Computed properties of Cd2Pb8Se3STe6 (Pm)

This crystal was derived from CdHg4Se2Te3 (R3m; itself made from HgTe by substitution) by replacing 25% of the Se by S in an ordered pattern, then replacing Hg by Pb.

How was it computed?
We optimised the atoms and lattice with plane-wave r2SCAN in VASP, keeping the symmetry. We then ran the hybrid HSE06 (VASP) on the result.

Computing times, on virtual CPUs of a shared AMD EPYC server
Method | k-points | One run
r2SCAN (VASP) | 8×5×2 | not given
r2SCAN (GPAW) | 8×5×2 | 34 min on 8 CPUs
SCAN0 (VASP) | 3×2×1 | not given
HSE06 (VASP) | 3×2×1 | not given
One run is the wall time to compute the 20-atom cell from scratch, at fixed geometry with those k-points, plus any analysis of its bands, orbitals and charges, which differs between methods.

An atom moved by 1.4 Å as the cell relaxed, so its bonds may not be those that it was built with. The cell's proportions changed by 71% as it relaxed. A machine-learned potential finds that this structure, once disturbed, distorts and gains at least 18 meV per atom. Spin-orbit coupling is left out of the properties listed below, though the crystal holds Pb and Te. The formation energy's elemental references include the S8 molecule.

Where are the atoms?
The crystal is monoclinic (Pm). Its primitive cell in fractional coordinates:
a, b, c = 4.375, 7.546, 24.331 Å; α, β, γ = 120.68°, 90°, 90°
S 0 0.0024 0.1356
Se 0.5 0.4921 0.1323
Se 0.5 0.1639 0.9415
Se 0 0.6621 0.9419
Cd 0 0.1068 0.6037
Cd 0.5 0.607 0.6039
Te 0 0.6754 0.5447
Te 0.5 0.1756 0.5446
Te 0.5 0.8247 0.3311
Te 0 0.3236 0.3313
Te 0 0.3286 0.7398
Te 0.5 0.8288 0.74
Pb 0 0.116 0.0144
Pb 0.5 0.6147 0.0138
Pb 0.5 0.2978 0.8221
Pb 0 0.7976 0.8221
Pb 0 0.7974 0.4157
Pb 0.5 0.2973 0.4162
Pb 0.5 0.95 0.2013
Pb 0 0.4381 0.204

What does the calculation predict?
Property | Method and value
Band gap (eV) | r2SCAN gives 0.87, HSE06 gives 1.19
Formation energy (eV/atom) | r2SCAN gives −0.476
Volume per atom (Å³) | r2SCAN gives 34.54
Harmonic-mean electron mass (m_e) | r2SCAN gives 0.639

In r2SCAN the gap is indirect; the valence edge is mainly Te p; the conduction edge is mainly Pb p. SCAN0 typically makes a semiconductor's gap 0.7 eV too wide. The hybrid SCAN0 in the program VASP disagrees on the band gap, giving 1.80 eV. PBEsol in the program VASP disagrees on the band gap, giving 0.44 eV.

What is known of its stability?
At 0 K, the machine-learned potential PET-OMAD-S finds no imaginary vibration in a supercell of 40 atoms.